Relaxed structures: BaSrCu3O5

In BaSrCu3O5, every Cu atom was replaced by Co or Zn. Each began in the structure of BaSrCu3O5, and the atoms and the lattice relaxed within its symmetry.

BaSrCu3O5 (Amm2), relaxed in PBEsol (our DFT code):
{"group": "Amm2", "cell": {"a": 3.635, "b": 3.94, "c": 19.292}, "sites": [["Ba", "2a", 0, 0, 0.8986], ["Cu", "2b", 0.5, 0, 0.3], ["Cu", "2b", 0.5, 0, 0.5012], ["Cu", "2b", 0.5, 0, 0.6974], ["O", "2b", 0.5, 0, 0.0049], ["O", "2b", 0.5, 0, 0.2019], ["O", "2b", 0.5, 0, 0.399], ["O", "2b", 0.5, 0, 0.6011], ["O", "2b", 0.5, 0, 0.7935], ["Sr", "2a", 0, 0, 0.1023]]}

BaSrCu3O5 (Amm2), relaxed in vdW-DF3-opt2 (Quantum ESPRESSO):
{"group": "Amm2", "cell": {"a": 3.642, "b": 3.986, "c": 19.466}, "sites": [["Ba", "2a", 0, 0, 0.8987], ["Cu", "2b", 0.5, 0, 0.2996], ["Cu", "2b", 0.5, 0, 0.5014], ["Cu", "2b", 0.5, 0, 0.6974], ["O", "2b", 0.5, 0, 0.0056], ["O", "2b", 0.5, 0, 0.2016], ["O", "2b", 0.5, 0, 0.3988], ["O", "2b", 0.5, 0, 0.6013], ["O", "2b", 0.5, 0, 0.7932], ["Sr", "2a", 0, 0, 0.1024]]}

BaSrCo3O5 (Amm2), spin-polarized, relaxed in r2SCAN (our DFT code) (doubtful):
{"group": "Amm2", "cell": {"a": 3.716, "b": 3.799, "c": 20.039}, "sites": [["Ba", "2a", 0, 0, 0.897], ["Co", "2b", 0.5, 0, 0.299], ["Co", "2b", 0.5, 0, 0.5037], ["Co", "2b", 0.5, 0, 0.6978], ["O", "2b", 0.5, 0, 0.004], ["O", "2b", 0.5, 0, 0.2049], ["O", "2b", 0.5, 0, 0.3907], ["O", "2b", 0.5, 0, 0.6069], ["O", "2b", 0.5, 0, 0.7902], ["Sr", "2a", 0, 0, 0.1058]]}

BaSrZn3O5 (Amm2), unstable to distortion according to a learned potential, relaxed in vdW-DF3-opt2 (Quantum ESPRESSO):
{"group": "Amm2", "cell": {"a": 3.561, "b": 4.208, "c": 19.801}, "sites": [["Ba", "2a", 0, 0, 0.8985], ["O", "2b", 0.5, 0, 0.0057], ["O", "2b", 0.5, 0, 0.2001], ["O", "2b", 0.5, 0, 0.3994], ["O", "2b", 0.5, 0, 0.6008], ["O", "2b", 0.5, 0, 0.7947], ["Sr", "2a", 0, 0, 0.1031], ["Zn", "2b", 0.5, 0, 0.2978], ["Zn", "2b", 0.5, 0, 0.5015], ["Zn", "2b", 0.5, 0, 0.6984]]}

BaSrZn3O5 (Amm2), unstable to distortion according to a learned potential, relaxed in r2SCAN (our DFT code):
{"group": "Amm2", "cell": {"a": 3.588, "b": 4.178, "c": 19.707}, "sites": [["Ba", "2a", 0, 0, 0.8982], ["O", "2b", 0.5, 0, 0.005], ["O", "2b", 0.5, 0, 0.2006], ["O", "2b", 0.5, 0, 0.3994], ["O", "2b", 0.5, 0, 0.6008], ["O", "2b", 0.5, 0, 0.7947], ["Sr", "2a", 0, 0, 0.1033], ["Zn", "2b", 0.5, 0, 0.2981], ["Zn", "2b", 0.5, 0, 0.5015], ["Zn", "2b", 0.5, 0, 0.6984]]}

BaSrZn3O5 (Amm2), unstable to distortion according to a learned potential, relaxed in HSE06 (our DFT code):
{"group": "Amm2", "cell": {"a": 3.596, "b": 4.179, "c": 19.746}, "sites": [["Ba", "2a", 0, 0, 0.8982], ["O", "2b", 0.5, 0, 0.0047], ["O", "2b", 0.5, 0, 0.2005], ["O", "2b", 0.5, 0, 0.3993], ["O", "2b", 0.5, 0, 0.6008], ["O", "2b", 0.5, 0, 0.7951], ["Sr", "2a", 0, 0, 0.1032], ["Zn", "2b", 0.5, 0, 0.2981], ["Zn", "2b", 0.5, 0, 0.5015], ["Zn", "2b", 0.5, 0, 0.6986]]}

BaSrZn3O5 (Amm2), unstable to distortion according to a learned potential, relaxed in LDA (SIESTA):
{"group": "Amm2", "cell": {"a": 3.5, "b": 4.091, "c": 19.663}, "sites": [["Ba", "2a", 0, 0, 0.8986], ["O", "2b", 0.5, 0, 0.0052], ["O", "2b", 0.5, 0, 0.2001], ["O", "2b", 0.5, 0, 0.3995], ["O", "2b", 0.5, 0, 0.6007], ["O", "2b", 0.5, 0, 0.7952], ["Sr", "2a", 0, 0, 0.1029], ["Zn", "2b", 0.5, 0, 0.298], ["Zn", "2b", 0.5, 0, 0.5014], ["Zn", "2b", 0.5, 0, 0.6985]]}
